Magnetic moments of YVO4 (I41/amd)

The starting structure is Materials Project mp-19133.

Method
VASP relaxed the atoms and the lattice in PBE+U, with PBE PAW potentials (O, V_pv, Y_sv), a 520 eV cutoff, Gaussian smearing of 0.05 eV, U = 3.25 eV on V d and 5×5×5 k-points along the computed cell's own vectors. r2SCAN was run once at that geometry, with no U, from the same starting spins. The spins are collinear and spin–orbit coupling is left out, so no moment has an orbital part. An atom's moment is the part within a sphere round it, so the atoms' moments needn't add up to the cell's.

Computing times, on virtual CPUs of a shared Intel Xeon server
Method | k-points | Work | Runs | Total CPU time
PBE+U (VASP) | 5×5×5 | 1 cell of 12 atoms, relaxed | 4 | 92 min
r2SCAN (VASP) | 5×5×5 | 1 cell of 12 atoms, fixed geometry | 1 | 12 min
A total includes any relaxation, mostly from another method's geometry, and further runs for band edges, spin states, other properties or references, whose cells and meshes can differ.

The PBE+U formation energy is against the pure elements, each relaxed by the same method but with no U on V. It includes the fitted corrections of Wang et al. (2021) that the Materials Project uses: −0.687 eV for each O and −1.700 eV for each V. In a test on known compounds, such values lay typically 0.05 eV per atom from measured enthalpies, and over 0.18 in one case of ten. It doesn't show whether the crystal is stable against other compounds.

Results
Property | Method and value
Net spin moment of the 12-atom cell | PBE+U gives 0.00 μB, r2SCAN gives 0.00 μB
Formation energy | PBE+U gives −3.213 eV/atom
Volume | PBE+U gives 13.75 Å³ per atom

In PBE+U the state given has no atom with a moment of 0.1 μB or more, and a gap at the computed k-points. Its spins started with sizes of 3 μB on V. The crystal was first relaxed from a start with parallel spins, and two other patterns of signs were then tried at that geometry. Both ended with much the same moments as the first. An order that wasn't tried may lie lower. The relaxation kept the symmetry of the atoms and their starting spins. Any distortions of under 0.02 Å were then averaged out.

Structure
The crystal is tetragonal, I41/amd (No. 141, origin choice 1), with a = 7.205 Å, c = 6.358 Å. These and the sites are of the conventional cell, and the computed one has 12 atoms.

Element | Site | Position | Spin moment in PBE+U (μB) | Spin moment in r2SCAN (μB)
O | 16h | 0.3150, 0, 0.0742 | 0.00 | 0.00
V | 4b | 0, 0, 1/2 | 0.00 | 0.00
Y | 4a | 0, 0, 0 | 0.00 | 0.00

Experiment
The measured lattice constant a is 7.1183 Å at 293 K (quoted by Mittal et al., 2019; the middle of 8 reports), while PBE+U gives 7.205 Å. The measured lattice constant c is 6.2893 Å at 293 K (quoted by Mittal et al., 2019; the middle of 8 reports), while PBE+U gives 6.358 Å.